MoAg2 (Cmcm)

This crystal was built from MoPd2 (Cmcm) by replacing Pd by Ag.

Method
r2SCAN: meta-GGA DFT (VASP), gave the structure
PBEsol: plane-wave DFT (VASP), relaxed for itself
PET-OMat-S: machine-learned potential, relaxed for itself

Computing times, on virtual CPUs of a shared Intel Xeon server
Method | k-points | One run
r2SCAN (VASP) | 8×8×8 | not given
PBEsol (VASP) | 8×8×8 | not given
PET-OMat-S | n/a | under 1 s on 1 CPU
PBEsol+DMFT (w2dynamics) | 8×8×8 | 6.9 min on 8 CPUs
One run is the wall time to compute the 6-atom cell from scratch, at fixed geometry with those k-points, plus any analysis of its bands, orbitals and charges, which differs between methods. DMFT's k-points and times are for primitive cells, which can have fewer atoms, and one run covers its bands and all the iterations of its loop.

A machine-learned potential finds that this structure, once disturbed, distorts and gains at least 20 meV per atom. The density of states is a broadened average over interpolated bands, and can be 20% or more from the value at the Fermi level itself.

Structure
data_MoAg2
_symmetry_space_group_name_H-M 'Cmcm'
_symmetry_Int_Tables_number 63
_cell_length_a 8.624
_cell_length_b 5.176
_cell_length_c 4.501
_cell_angle_alpha 90
_cell_angle_beta 90
_cell_angle_gamma 90
loop_
_atom_site_label
_atom_site_fract_x
_atom_site_fract_y
_atom_site_fract_z
Mo1 0 0.1266 0.25
Ag1 0.3329 0.1511 0.25

Stability
At 0 K, PET-OMat-S finds it unstable, with imaginary vibration at the zone centre (down to 90i cm⁻¹). In r2SCAN it is unstable against its elements.

Properties
Property | Method and value
Formation energy (eV/atom) | r2SCAN gives 0.613, PBEsol gives 0.550, PET-OMat-S gives 0.540
Volume per atom (Å³) | r2SCAN gives 16.75, PBEsol gives 16.22, PET-OMat-S gives 16.98
Density of states at E_F (states/eV per atom) | r2SCAN gives 0.85, PBEsol gives 0.89

It has no band gap in r2SCAN, and the states at the Fermi level are mainly Mo d. Dynamical mean-field theory (PBEsol+DMFT in w2dynamics; U = 3.2 eV and J = 0.53 eV on Mo d) describes the paramagnet at 600 K. Such results depend on U and J. The paramagnet is a Fermi liquid. It has a mass enhancement of 1.3 and no large unscreened d moment.